Relaxed structures: YSc5N6

Films of YSc5N6 with (100) faces were cut to different thicknesses. Each has the bulk's composition, and bare surfaces. Indices refer to the conventional cell of the ordered crystal (C2/m). On the cubic axes of the simpler crystal in which Sc and Y aren't told apart, (100) is of the type {110}. The in-plane lattice was held at the bulk's, and all atoms relaxed.

YSc5N6 (C2/m), relaxed in PBE (GPAW):
{"group": "C2/m", "cell": {"a": 10.223, "b": 4.59, "c": 6.472, "beta": 108.4}, "sites": [["N", "2a", 0, 0, 0], ["N", "2c", 0, 0, 0.5], ["N", "4i", 0.171, 0.5, 0.8425], ["N", "4i", 0.1711, 0.5, 0.3279], ["Sc", "2b", 0, 0.5, 0], ["Sc", "4i", 0.1661, 0, 0.3292], ["Sc", "4i", 0.1686, 0, 0.8371], ["Y", "2d", 0, 0.5, 0.5]]}

The (100) surface of YSc5N6 (C2/m), 4.9 Å film, relaxed in PBE (GPAW):
12
Lattice="4.5903 0 0 0 6.4724 0 0 0 16.3203" pbc="T T F"
N 0 3.315 6.584
Sc 2.295 3.279 6.648
N 0 6.403 6.584
Sc 2.295 6.44 6.648
Y 0 1.623 8.16
N 2.295 1.623 8.16
Sc 0 4.859 8.16
N 2.295 4.859 8.16
N 0 3.315 9.737
Sc 2.295 3.279 9.672
N 0 6.403 9.737
Sc 2.295 6.44 9.672

The (100) surface of YSc5N6 (C2/m), 14.6 Å film, relaxed in PBE (GPAW):
36
Lattice="4.5903 0 0 0 6.4724 0 0 0 26.021" pbc="T T F"
N 0 3.328 6.614
N 0 6.395 6.608
Sc 2.295 3.281 6.667
Sc 2.295 6.442 6.66
N 2.295 1.619 7.993
Sc 0 4.862 8.048
Y 0 1.624 8.077
N 2.295 4.868 8.08
Sc 2.295 3.266 9.829
Sc 2.295 6.45 9.815
N 0 3.266 9.852
N 0 6.457 9.861
N 2.295 1.67 11.32
N 2.295 4.822 11.325
Sc 0 1.647 11.371
Sc 0 4.845 11.363
N 0 0.01 13.011
Y 2.295 0.01 13.011
N 0 3.246 13.011
Sc 2.295 3.246 13.011
Sc 0 1.648 14.658
N 2.295 1.67 14.696
Sc 0 4.845 14.65
N 2.295 4.822 14.701
N 0 0.035 16.16
Sc 2.295 0.043 16.206
N 0 3.226 16.169
Sc 2.295 3.226 16.192
N 2.295 1.624 17.941
Y 0 4.869 17.944
Sc 0 1.63 17.973
N 2.295 4.873 18.028
N 0 0.098 19.413
Sc 2.295 0.05 19.361
N 0 3.165 19.407
Sc 2.295 3.212 19.354
